Crystal record: Sr2LiAgP2 (Pmm2)

Sr2LiAgP2 was modelled from SrCuP (P-6m2) by making a 2 + 2 superlattice of Cu and Li (10-10) planes (on the ordered crystal's own axes), then replacing Cu by Ag.

Method
Our DFT code relaxed the cell in r2SCAN, with our DFT code's soft PAW datasets, plane waves to 500 eV, Gaussian smearing of 0.02 eV. A copy was also relaxed with the hybrid HSE06 (our DFT code) and PBEsol (our DFT code).

Computing times, on virtual CPUs of a shared AMD EPYC server
Method | k-points | One run
r2SCAN (our DFT code) | 7×6×2 | 93 s on 1 CPU
PBEsol (our DFT code) | 7×6×2 | 49 s on 1 CPU
r2SCAN+SOC (our DFT code) | 7×6×2 | 3.2 min on 2 CPUs
SCAN+rVV10 (VASP) | 7×6×2 | not given
HSE06 (our DFT code) | 4×4×1 | 81 s on 1 CPU
HISS+SOC (our DFT code) | 4×4×1 | 2.8 min on 4 CPUs
One run is the wall time to compute the 12-atom cell from scratch, at fixed geometry with those k-points, plus any analysis of its bands, orbitals and charges, which differs between methods. Semilocal runs correct the energies, forces and stresses of HSE06 (our DFT code) and HISS+SOC (our DFT code) for a coarse k-mesh, and a single run's time leaves them out.

The formation energy's elemental references include orthorhombic P. The HSE06 k-mesh is coarse, which can put its gap about 0.1 eV off.

Properties
Property | Method and value
Band gap (eV) | r2SCAN gives 0.23, HSE06 gives 0.54, PBEsol gives 0.00
Formation energy (eV/atom) | r2SCAN gives −0.959, HSE06 gives −0.898, PBEsol gives −0.843
Volume per atom (Å³) | r2SCAN gives 23.09, HSE06 gives 23.07, PBEsol gives 22.32
Bulk modulus (GPa) | PBEsol gives 54

The r2SCAN gap is so narrow that the bands may be crossed or inverted.

Stability
At 0 K, PBEsol finds no imaginary vibration at the zone centre.

Structure
The crystal is orthorhombic (Pmm2). Its primitive cell in JSON:
{"lattice_angstrom": [[4.3296, 0.0, 0.0], [0.0, 4.2731, 0.0], [0.0, 0.0, 14.9736]], "species": ["P", "P", "P", "P", "Li", "Li", "Ag", "Ag", "Sr", "Sr", "Sr", "Sr"], "fractional": [[0.0, 0.5, 0.1666], [0.0, 0.5, 0.6667], [0.5, 0.5, 0.4106], [0.5, 0.5, 0.923], [0.5, 0.5, 0.0865], [0.0, 0.5, 0.3313], [0.5, 0.5, 0.5805], [0.0, 0.5, 0.835], [0.0, 0.0, 0.0007], [0.0, 0.0, 0.4993], [0.5, 0.0, 0.2492], [0.5, 0.0, 0.7507]]}